Relaxed structures: ZnS

Biaxial strain was applied to ZnS in the (0001) plane. Positive strain is tensile. The atoms and the rest of the lattice relaxed, so that the only stress is the imposed one.

ZnS (R3m), +1.5% biaxial strain in the (0001) plane, relaxed in HSE06 (our DFT code):
{"group": "R3m", "cell": {"a": 3.893, "c": 37.291}, "sites": [["S", "3a", 0, 0, 0.0628], ["S", "3a", 0, 0, 0.2296], ["S", "3a", 0, 0, 0.4795], ["S", "3a", 0, 0, 0.6462], ["Zn", "3a", 0, 0, 0.1664], ["Zn", "3a", 0, 0, 0.4163], ["Zn", "3a", 0, 0, 0.5831], ["Zn", "3a", 0, 0, 0.9996]]}

ZnS (R3m), +1.5% biaxial strain in the (0001) plane, relaxed in r2SCAN+D3(BJ)-ATM (our DFT code):
{"group": "R3m", "cell": {"a": 3.851, "c": 36.93}, "sites": [["S", "3a", 0, 0, 0.3538], ["S", "3a", 0, 0, 0.5205], ["S", "3a", 0, 0, 0.7703], ["S", "3a", 0, 0, 0.9373], ["Zn", "3a", 0, 0, 0.0004], ["Zn", "3a", 0, 0, 0.4169], ["Zn", "3a", 0, 0, 0.5837], ["Zn", "3a", 0, 0, 0.8335]]}

ZnS (R3m), +1.5% biaxial strain in the (0001) plane, relaxed in LDA (CP2K):
{"group": "R3m", "cell": {"a": 3.806, "c": 36.519}, "sites": [["S", "3a", 0, 0, 0.3538], ["S", "3a", 0, 0, 0.5205], ["S", "3a", 0, 0, 0.7703], ["S", "3a", 0, 0, 0.9373], ["Zn", "3a", 0, 0, 0.0004], ["Zn", "3a", 0, 0, 0.4168], ["Zn", "3a", 0, 0, 0.5837], ["Zn", "3a", 0, 0, 0.8335]]}

ZnS (R3m), +3% biaxial strain in the (0001) plane, relaxed in HSE06 (our DFT code):
{"group": "R3m", "cell": {"a": 3.95, "c": 36.968}, "sites": [["S", "3a", 0, 0, 0.3535], ["S", "3a", 0, 0, 0.5201], ["S", "3a", 0, 0, 0.77], ["S", "3a", 0, 0, 0.937], ["Zn", "3a", 0, 0, 0.0007], ["Zn", "3a", 0, 0, 0.4173], ["Zn", "3a", 0, 0, 0.584], ["Zn", "3a", 0, 0, 0.8339]]}

ZnS (R3m), +3% biaxial strain in the (0001) plane, relaxed in r2SCAN+D3(BJ)-ATM (our DFT code):
{"group": "R3m", "cell": {"a": 3.908, "c": 36.602}, "sites": [["S", "3a", 0, 0, 0.3535], ["S", "3a", 0, 0, 0.5202], ["S", "3a", 0, 0, 0.77], ["S", "3a", 0, 0, 0.937], ["Zn", "3a", 0, 0, 0.0007], ["Zn", "3a", 0, 0, 0.4172], ["Zn", "3a", 0, 0, 0.584], ["Zn", "3a", 0, 0, 0.8339]]}

ZnS (R3m), +3% biaxial strain in the (0001) plane, relaxed in LDA (CP2K):
{"group": "R3m", "cell": {"a": 3.862, "c": 36.182}, "sites": [["S", "3a", 0, 0, 0.063], ["S", "3a", 0, 0, 0.2301], ["S", "3a", 0, 0, 0.4798], ["S", "3a", 0, 0, 0.6466], ["Zn", "3a", 0, 0, 0.1662], ["Zn", "3a", 0, 0, 0.4159], ["Zn", "3a", 0, 0, 0.5828], ["Zn", "3a", 0, 0, 0.9992]]}

ZnS (R3m), +4.5% biaxial strain in the (0001) plane, relaxed in HSE06 (our DFT code):
{"group": "R3m", "cell": {"a": 4.008, "c": 36.659}, "sites": [["S", "3a", 0, 0, 0.3533], ["S", "3a", 0, 0, 0.5199], ["S", "3a", 0, 0, 0.7698], ["S", "3a", 0, 0, 0.9367], ["Zn", "3a", 0, 0, 0.001], ["Zn", "3a", 0, 0, 0.4175], ["Zn", "3a", 0, 0, 0.5842], ["Zn", "3a", 0, 0, 0.8341]]}

ZnS (R3m), +4.5% biaxial strain in the (0001) plane, relaxed in r2SCAN+D3(BJ)-ATM (our DFT code):
{"group": "R3m", "cell": {"a": 3.965, "c": 36.289}, "sites": [["S", "3a", 0, 0, 0.0633], ["S", "3a", 0, 0, 0.2303], ["S", "3a", 0, 0, 0.4802], ["S", "3a", 0, 0, 0.6468], ["Zn", "3a", 0, 0, 0.1659], ["Zn", "3a", 0, 0, 0.4157], ["Zn", "3a", 0, 0, 0.5825], ["Zn", "3a", 0, 0, 0.999]]}

ZnS (R3m), +4.5% biaxial strain in the (0001) plane, relaxed in LDA (CP2K):
{"group": "R3m", "cell": {"a": 3.919, "c": 35.863}, "sites": [["S", "3a", 0, 0, 0.3531], ["S", "3a", 0, 0, 0.5198], ["S", "3a", 0, 0, 0.7696], ["S", "3a", 0, 0, 0.9367], ["Zn", "3a", 0, 0, 0.0011], ["Zn", "3a", 0, 0, 0.4175], ["Zn", "3a", 0, 0, 0.5844], ["Zn", "3a", 0, 0, 0.8341]]}

ZnS (R3m), +4.5% biaxial strain in the (0001) plane, other dimensions held, relaxed in HSE06 (our DFT code):
{"group": "R3m", "cell": {"a": 4.008, "c": 37.63}, "sites": [["S", "3a", 0, 0, 0.3537], ["S", "3a", 0, 0, 0.5203], ["S", "3a", 0, 0, 0.7702], ["S", "3a", 0, 0, 0.9371], ["Zn", "3a", 0, 0, 0.0005], ["Zn", "3a", 0, 0, 0.4171], ["Zn", "3a", 0, 0, 0.5838], ["Zn", "3a", 0, 0, 0.8337]]}

ZnS (R3m), +4.5% biaxial strain in the (0001) plane, other dimensions held, relaxed in r2SCAN+D3(BJ)-ATM (our DFT code):
{"group": "R3m", "cell": {"a": 3.965, "c": 37.272}, "sites": [["S", "3a", 0, 0, 0.0629], ["S", "3a", 0, 0, 0.2298], ["S", "3a", 0, 0, 0.4797], ["S", "3a", 0, 0, 0.6464], ["Zn", "3a", 0, 0, 0.1663], ["Zn", "3a", 0, 0, 0.4162], ["Zn", "3a", 0, 0, 0.5829], ["Zn", "3a", 0, 0, 0.9994]]}

ZnS (R3m), +4.5% biaxial strain in the (0001) plane, other dimensions held, relaxed in LDA (CP2K):
{"group": "R3m", "cell": {"a": 3.919, "c": 36.873}, "sites": [["S", "3a", 0, 0, 0.3536], ["S", "3a", 0, 0, 0.5203], ["S", "3a", 0, 0, 0.7701], ["S", "3a", 0, 0, 0.9371], ["Zn", "3a", 0, 0, 0.0006], ["Zn", "3a", 0, 0, 0.4171], ["Zn", "3a", 0, 0, 0.5839], ["Zn", "3a", 0, 0, 0.8337]]}
